Relaxed structures: Te2As2S

In Te2As2S, a fraction x of the As atoms was replaced by P. Every composition used one cell of 10 atoms with 4 of these sites, and the atoms and the lattice relaxed.

Te2As2S (C2/m), relaxed in rVV10 (our DFT code):
{"group": "C2/m", "cell": {"a": 6.918, "b": 3.988, "c": 9.992, "beta": 103.36}, "sites": [["As", "4i", 0.1108, 0.5, 0.8352], ["S", "2a", 0, 0, 0], ["Te", "4i", 0.2212, 0, 0.665]]}

Te2As2S (C2/m), relaxed in LDA (VASP):
{"group": "C2/m", "cell": {"a": 6.699, "b": 3.859, "c": 9.602, "beta": 103.54}, "sites": [["As", "4i", 0.1116, 0.5, 0.838], ["S", "2a", 0, 0, 0], ["Te", "4i", 0.22, 0, 0.6623]]}

Te2As2S (C2/m), relaxed in SCAN+rVV10 (VASP):
{"group": "C2/m", "cell": {"a": 6.735, "b": 3.881, "c": 9.989, "beta": 102.96}, "sites": [["As", "4i", 0.1128, 0.5, 0.8412], ["S", "2a", 0, 0, 0], ["Te", "4i", 0.2245, 0, 0.6737]]}

Te2As2S (C2/m), relaxed in r2SCAN+D3(BJ) (our DFT code):
{"group": "C2/m", "cell": {"a": 6.753, "b": 3.89, "c": 9.965, "beta": 103.1}, "sites": [["As", "4i", 0.1117, 0.5, 0.8401], ["S", "2a", 0, 0, 0], ["Te", "4i", 0.2232, 0, 0.6724]]}

Te2As2S (C2/m), relaxed in HSE06+D3(BJ) (our DFT code):
{"group": "C2/m", "cell": {"a": 6.649, "b": 3.838, "c": 9.536, "beta": 103.45}, "sites": [["As", "4i", 0.112, 0.5, 0.8363], ["S", "2a", 0, 0, 0], ["Te", "4i", 0.2206, 0, 0.6621]]}

Te4As3PS2 (Cm), relaxed in LDA (VASP):
{"group": "Cm", "cell": {"a": 18.731, "b": 3.822, "c": 6.643, "beta": 96.69}, "sites": [["As", "2a", 0.0795, 0, 0.6908], ["As", "2a", 0.08, 0.5, 0.1932], ["As", "2a", 0.4198, 0, 0.8071], ["P", "2a", 0.4193, 0.5, 0.3089], ["S", "2a", 0.4971, 0, 0.4918], ["S", "2a", 0.4987, 0.5, 0.0069], ["Te", "2a", 0.1687, 0.5, 0.8873], ["Te", "2a", 0.1689, 0, 0.39], ["Te", "2a", 0.3331, 0.5, 0.6019], ["Te", "2a", 0.335, 0, 0.1222]]}

Te4As3PS2 (Cm), relaxed in r2SCAN+D3(BJ) (our DFT code):
{"group": "Cm", "cell": {"a": 19.61, "b": 3.864, "c": 6.787, "beta": 97.17}, "sites": [["As", "2a", 0.0722, 0.5, 0.2072], ["As", "2a", 0.4116, 0, 0.8099], ["As", "2a", 0.4255, 0.5, 0.2987], ["P", "2a", 0.0931, 0, 0.6895], ["S", "2a", 0.0044, 0.5, 0.481], ["S", "2a", 0.4966, 0.5, 0.0192], ["Te", "2a", 0.1629, 0, 0.3944], ["Te", "2a", 0.1646, 0.5, 0.8811], ["Te", "2a", 0.3337, 0.5, 0.6072], ["Te", "2a", 0.3354, 0, 0.1119]]}

Te2AsPS (C2/m), unstable to distortion according to a learned potential, relaxed in LDA (VASP):
{"group": "C2/m", "cell": {"a": 18.668, "b": 3.787, "c": 6.597, "beta": 96.61}, "sites": [["As", "4i", 0.0792, 0.5, 0.1927], ["P", "4i", 0.0795, 0, 0.6882], ["S", "2a", 0, 0, 0], ["S", "2d", 0, 0.5, 0.5], ["Te", "4i", 0.1649, 0.5, 0.876], ["Te", "4i", 0.1671, 0, 0.3983]]}

Te2AsPS (C2/m), unstable to distortion according to a learned potential, relaxed in SCAN+rVV10 (VASP):
{"group": "C2/m", "cell": {"a": 19.43, "b": 3.816, "c": 6.646, "beta": 96.46}, "sites": [["As", "4i", 0.0759, 0.5, 0.1934], ["P", "4i", 0.0822, 0, 0.6881], ["S", "2a", 0, 0, 0], ["S", "2d", 0, 0.5, 0.5], ["Te", "4i", 0.1613, 0.5, 0.8772], ["Te", "4i", 0.1619, 0, 0.3947]]}

Te2AsPS (C2/m), unstable to distortion according to a learned potential, relaxed in r2SCAN+D3(BJ) (our DFT code):
{"group": "C2/m", "cell": {"a": 19.347, "b": 3.819, "c": 6.652, "beta": 96.51}, "sites": [["As", "4i", 0.0773, 0.5, 0.1922], ["P", "4i", 0.0802, 0, 0.6871], ["S", "2a", 0, 0, 0], ["S", "2d", 0, 0.5, 0.5], ["Te", "4i", 0.161, 0.5, 0.8763], ["Te", "4i", 0.1625, 0, 0.3953]]}

Te2AsPS (C2/m), unstable to distortion according to a learned potential, relaxed in HSE06+D3(BJ) (our DFT code):
{"group": "C2/m", "cell": {"a": 18.468, "b": 3.766, "c": 6.546, "beta": 96.66}, "sites": [["As", "4i", 0.0791, 0.5, 0.1948], ["P", "4i", 0.0819, 0, 0.6896], ["S", "2a", 0, 0, 0], ["S", "2d", 0, 0.5, 0.5], ["Te", "4i", 0.1659, 0.5, 0.8781], ["Te", "4i", 0.1674, 0, 0.3983]]}

Te4AsP3S2 (Cm), relaxed in LDA (VASP):
{"group": "Cm", "cell": {"a": 18.54, "b": 3.751, "c": 6.532, "beta": 96.62}, "sites": [["As", "2a", 0.4211, 0, 0.8084], ["P", "2a", 0.0771, 0.5, 0.1961], ["P", "2a", 0.0805, 0, 0.6882], ["P", "2a", 0.423, 0.5, 0.3063], ["S", "2a", 0.0018, 0.5, 0.4869], ["S", "2a", 0.0018, 0, 0.0158], ["Te", "2a", 0.1636, 0.5, 0.8866], ["Te", "2a", 0.1638, 0, 0.3877], ["Te", "2a", 0.3327, 0.5, 0.6021], ["Te", "2a", 0.3347, 0, 0.122]]}

Te4AsP3S2 (Cm), relaxed in r2SCAN+D3(BJ) (our DFT code):
{"group": "Cm", "cell": {"a": 20.759, "b": 3.816, "c": 6.712, "beta": 101.4}, "sites": [["As", "2a", 0.1023, 0.5, 0.2335], ["P", "2a", 0.0691, 0, 0.7475], ["P", "2a", 0.3943, 0.5, 0.272], ["P", "2a", 0.4315, 0, 0.7475], ["S", "2a", 0.012, 0, 0.9696], ["S", "2a", 0.4873, 0, 0.5245], ["Te", "2a", 0.1561, 0.5, 0.907], ["Te", "2a", 0.179, 0, 0.432], ["Te", "2a", 0.3243, 0, 0.0788], ["Te", "2a", 0.3441, 0.5, 0.5876]]}

Te4AsP3S2 (Cm), relaxed in HSE06+D3(BJ) (our DFT code):
{"group": "Cm", "cell": {"a": 18.684, "b": 3.747, "c": 6.654, "beta": 98.07}, "sites": [["As", "2a", 0.4053, 0, 0.7907], ["P", "2a", 0.0711, 0.5, 0.2295], ["P", "2a", 0.099, 0, 0.707], ["P", "2a", 0.4277, 0.5, 0.2745], ["S", "2a", 0.0052, 0.5, 0.465], ["S", "2a", 0.4953, 0.5, 0.0387], ["Te", "2a", 0.1634, 0, 0.3963], ["Te", "2a", 0.1732, 0.5, 0.9016], ["Te", "2a", 0.3249, 0.5, 0.5864], ["Te", "2a", 0.3349, 0, 0.1103]]}

Te2P2S (C2/m), relaxed in rVV10 (our DFT code):
{"group": "C2/m", "cell": {"a": 6.667, "b": 3.836, "c": 9.813, "beta": 103.08}, "sites": [["P", "4i", 0.1105, 0.5, 0.8406], ["S", "2a", 0, 0, 0], ["Te", "4i", 0.2233, 0, 0.6739]]}

Te2P2S (C2/m), relaxed in LDA (VASP):
{"group": "C2/m", "cell": {"a": 6.458, "b": 3.714, "c": 9.435, "beta": 103.2}, "sites": [["P", "4i", 0.1127, 0.5, 0.8454], ["S", "2a", 0, 0, 0], ["Te", "4i", 0.2233, 0, 0.6733]]}

Te2P2S (C2/m), relaxed in r2SCAN+D3(BJ) (our DFT code):
{"group": "C2/m", "cell": {"a": 6.512, "b": 3.744, "c": 9.747, "beta": 102.88}, "sites": [["P", "4i", 0.1116, 0.5, 0.8461], ["S", "2a", 0, 0, 0], ["Te", "4i", 0.2252, 0, 0.681]]}

Te2P2S (C2/m), relaxed in HSE06+D3(BJ) (our DFT code):
{"group": "C2/m", "cell": {"a": 6.396, "b": 3.69, "c": 9.298, "beta": 103.3}, "sites": [["P", "4i", 0.1143, 0.5, 0.8431], ["S", "2a", 0, 0, 0], ["Te", "4i", 0.2239, 0, 0.6714]]}
